Crystal record: La3YIn4S12 (Pm)

La3YIn4S12 was derived from YInO3 (Pnma) by replacing O by S, then replacing 75% of the Y by La in an ordered pattern.

The geometry is from r2SCAN (500 eV cutoff) under symmetry constraints. Single-point runs followed with the hybrid HSE06. Values from PBEsol follow a separate relaxation.

Computing times, on virtual CPUs of a shared AMD EPYC server
Method | k-points | One run
r2SCAN | 3×2×4 | 1.9 min on 1 CPU
PBEsol | 3×2×4 | 52 s on 1 CPU
r2SCAN+SOC | 3×2×4 | 70 s on 4 CPUs
HSE06 | 2×1×2 | 62 s on 1 CPU
One run is the wall time to compute the 20-atom cell from scratch, at fixed geometry with those k-points, plus any analysis of its bands, orbitals and charges, which differs between methods.

The formation energy's elemental references include the S8 molecule.

data_La3YIn4S12
_symmetry_space_group_name_H-M 'Pm'
_symmetry_Int_Tables_number 6
_cell_length_a 6.616
_cell_length_b 9.631
_cell_length_c 7.287
_cell_angle_alpha 90
_cell_angle_beta 90.33
_cell_angle_gamma 90
loop_
_atom_site_label
_atom_site_fract_x
_atom_site_fract_y
_atom_site_fract_z
S1 0.6564 0.5 0.4585
S2 0.3685 0 0.5338
S3 0.134 0 0.0409
S4 0.8644 0.5 0.9429
S5 0.6741 0.1918 0.1806
S6 0.314 0.3177 0.812
S7 0.1741 0.317 0.3278
S8 0.8222 0.1883 0.6847
La1 0.4625 0.5 0.1026
La2 0.5401 0 0.8954
La3 0.9577 0 0.4009
Y1 0.043 0.5 0.6025
In1 0.9994 0.2528 0.0038
In2 0.5028 0.2536 0.5023

At 0 K, r2SCAN finds no imaginary vibration at the zone centre.

Property | r2SCAN | HSE06 | PBEsol
Band gap (eV) | 1.97 | 2.44 | 1.54
Formation energy (eV/atom) | −1.631 | n/a | −1.389
Volume per atom (Å³) | 23.22 | n/a | 22.43
Mean static permittivity | 23.1 | n/a | 24.5
Bulk modulus (GPa) | n/a | n/a | 71

In r2SCAN the valence edge is mainly S p; the conduction edge is mainly In s and S p.